Relaxed structures: K6MnTe4

In K6MnTe4, the spins of the Mn atoms were started parallel, alternating in sign from one plane of Mn to the next, or absent. The atoms, the lattice and the sizes of the moments relaxed in each state.

K6MnTe4 (P63mc), spins ferromagnetic, relaxed in PBEsol (VASP):
{"group": "P6_3mc", "cell": {"a": 10.835, "c": 8.301}, "sites": [["K", "6c", 0.0496, 0.5248, 0.8643], ["K", "6c", 0.1477, 0.2954, 0.5477], ["Mn", "2b", "1/3", "2/3", 0.2482], ["Te", "2b", "1/3", "2/3", 0.5768], ["Te", "6c", 0.1951, 0.3902, 0.1468]]}

K6MnTe4 (P63mc), spins alternating (0001) planes, relaxed in PBEsol (VASP):
{"group": "P6_3mc", "cell": {"a": 10.835, "c": 8.299}, "sites": [["K", "6c", 0.0495, 0.5247, 0.1356], ["K", "6c", 0.1477, 0.2953, 0.4522], ["Mn", "2b", "1/3", "2/3", 0.7521], ["Te", "2b", "1/3", "2/3", 0.4235], ["Te", "6c", 0.1951, 0.3903, 0.8531]]}

K6MnTe4 (P63mc), no spin, relaxed in PBEsol (VASP):
{"group": "P6_3mc", "cell": {"a": 10.721, "c": 8.24}, "sites": [["K", "6c", 0.0512, 0.5256, 0.8632], ["K", "6c", 0.1429, 0.2858, 0.5499], ["Mn", "2b", "1/3", "2/3", 0.2462], ["Te", "2b", "1/3", "2/3", 0.5548], ["Te", "6c", 0.2028, 0.4056, 0.1538]]}
